Relaxed structures: Ta2VMoC2

One point defect at a time was put into Ta2VMoC2: V-on-Mo antisite; C interstitial; Mo interstitial. The perfect cell has 24 atoms. Its lattice was held, and the atoms relaxed.

Ta2VMoC2 (P3m1), relaxed in r2SCAN:
{"group": "P3m1", "cell": {"a": 3.052, "c": 9.474}, "sites": [["C", "1b", "1/3", "2/3", 0.0023], ["C", "1b", "1/3", "2/3", 0.4927], ["Mo", "1a", 0, 0, 0.6186], ["Ta", "1a", 0, 0, 0.1357], ["Ta", "1c", "2/3", "1/3", 0.8689], ["V", "1c", "2/3", "1/3", 0.3817]]}

A neutral V-on-Mo antisite in Ta2VMoC2 (P3m1), 24-atom cell, relaxed in r2SCAN:
{"group": "P3m1", "cell": {"a": 6.103, "c": 9.474}, "sites": [["C", "1c", "2/3", "1/3", 0.0009], ["C", "1c", "2/3", "1/3", 0.4929], ["C", "3d", 0.1639, 0.3278, 0.4953], ["C", "3d", 0.1667, 0.3333, 0.0019], ["Mo", "3d", 0.5, 0, 0.6183], ["Ta", "1a", 0, 0, 0.1359], ["Ta", "1b", "1/3", "2/3", 0.8684], ["Ta", "3d", 0.3322, 0.1661, 0.8678], ["Ta", "3d", 0.5001, 0.0003, 0.1354], ["V", "1a", 0, 0, 0.6145], ["V", "1b", "1/3", "2/3", 0.384], ["V", "3d", 0.3319, 0.1659, 0.3824]]}

A neutral V-on-Mo antisite in Ta2VMoC2 (P3m1), 24-atom cell, relaxed in PBEsol:
{"group": "P3m1", "cell": {"a": 6.073, "c": 9.426}, "sites": [["C", "1c", "2/3", "1/3", 0.0011], ["C", "1c", "2/3", "1/3", 0.4929], ["C", "3d", 0.1641, 0.3281, 0.4954], ["C", "3d", 0.1666, 0.3333, 0.0021], ["Mo", "3d", 0.5, 0.0001, 0.6175], ["Ta", "1a", 0, 0, 0.1358], ["Ta", "1b", "1/3", "2/3", 0.8686], ["Ta", "3d", 0.3323, 0.1661, 0.8679], ["Ta", "3d", 0.5001, 0.0003, 0.1353], ["V", "1a", 0, 0, 0.6139], ["V", "1b", "1/3", "2/3", 0.3844], ["V", "3d", 0.3318, 0.1659, 0.383]]}

A neutral C interstitial in Ta2VMoC2 (P3m1), 24-atom cell, relaxed in r2SCAN:
{"group": "P3m1", "cell": {"a": 6.103, "c": 9.474}, "sites": [["C", "1b", "1/3", "2/3", 0.2724], ["C", "1b", "1/3", "2/3", 0.5131], ["C", "1b", "1/3", "2/3", 0.9948], ["C", "3d", 0.33, 0.165, 0.4977], ["C", "3d", 0.336, 0.168, 0.0051], ["Mo", "1c", "2/3", "1/3", 0.6226], ["Mo", "3d", 0.1659, 0.3318, 0.6253], ["Ta", "1a", 0, 0, 0.8746], ["Ta", "1c", "2/3", "1/3", 0.1411], ["Ta", "3d", 0.1686, 0.3372, 0.1369], ["Ta", "3d", 0.5008, 0.0016, 0.8714], ["V", "1a", 0, 0, 0.3857], ["V", "3d", 0.0035, 0.5018, 0.3896]]}

A neutral C interstitial in Ta2VMoC2 (P3m1), 24-atom cell, relaxed in PBEsol:
{"group": "P3m1", "cell": {"a": 6.073, "c": 9.426}, "sites": [["C", "1b", "1/3", "2/3", 0.2728], ["C", "1b", "1/3", "2/3", 0.512], ["C", "1b", "1/3", "2/3", 0.9957], ["C", "3d", 0.33, 0.165, 0.4979], ["C", "3d", 0.3364, 0.1682, 0.0053], ["Mo", "1c", "2/3", "1/3", 0.6216], ["Mo", "3d", 0.1657, 0.3315, 0.6244], ["Ta", "1a", 0, 0, 0.8749], ["Ta", "1c", "2/3", "1/3", 0.1409], ["Ta", "3d", 0.1685, 0.3369, 0.1368], ["Ta", "3d", 0.5009, 0.0018, 0.8715], ["V", "1a", 0, 0, 0.3864], ["V", "3d", 0.0036, 0.5018, 0.3901]]}

A neutral Mo interstitial in Ta2VMoC2 (P3m1), 24-atom cell, relaxed in r2SCAN:
25
Lattice="3.0516 -5.2855 0 -6.1032 0 0 0 0 -9.4739" pbc="T T T"
C -2.967 -3.526 -9.454
C 0.023 -3.537 -9.455
C -1.481 -0.953 -9.454
Ta -1.472 -4.445 -8.252
Ta -3.012 -1.785 -8.26
Ta 0.062 -1.788 -8.252
Ta 1.576 -4.434 -8.204
Mo -1.438 -2.694 -5.997
Mo -4.499 -2.683 -5.92
Mo -6.024 -0.046 -5.945
Mo -2.977 -0.047 -5.92
C -3.013 -3.62 -4.798
C 0.126 -3.596 -4.792
C -1.423 -0.866 -4.798
C -4.539 -0.903 -4.734
V -1.432 -4.276 -3.776
V -0.065 -1.908 -3.776
V 1.613 -4.455 -3.655
Mo -2.83 -1.89 -3.694
V -4.596 -0.87 -2.651
Ta -1.462 -2.68 -1.301
Ta 0.124 -5.27 -1.223
Ta 2.991 -5.25 -1.189
Ta 1.575 -2.758 -1.223
C -4.531 -0.908 -0.06

A neutral Mo interstitial in Ta2VMoC2 (P3m1), 24-atom cell, relaxed in PBEsol:
25
Lattice="3.0365 -5.2594 0 -6.0731 0 0 0 0 -9.4263" pbc="T T T"
C -2.954 -3.509 -9.404
C 0.025 -3.521 -9.408
C -1.475 -0.947 -9.404
Ta -1.464 -4.425 -8.211
Ta 1.568 -4.412 -8.163
Ta -2.999 -1.775 -8.218
Ta 0.063 -1.779 -8.211
Mo -1.431 -2.68 -5.959
Mo -4.476 -2.668 -5.886
Mo -5.989 -0.049 -5.91
Mo -2.964 -0.049 -5.886
C -2.993 -3.6 -4.781
C 0.124 -3.578 -4.776
C -1.416 -0.868 -4.781
C -4.513 -0.901 -4.705
V -1.422 -4.249 -3.755
V -0.068 -1.903 -3.755
V 1.606 -4.434 -3.65
Mo -2.818 -1.88 -3.678
V -4.58 -0.862 -2.642
Ta -1.456 -2.666 -1.286
Ta 0.122 -5.246 -1.218
Ta 2.975 -5.224 -1.181
Ta 1.568 -2.742 -1.218
C -4.51 -0.902 -0.06
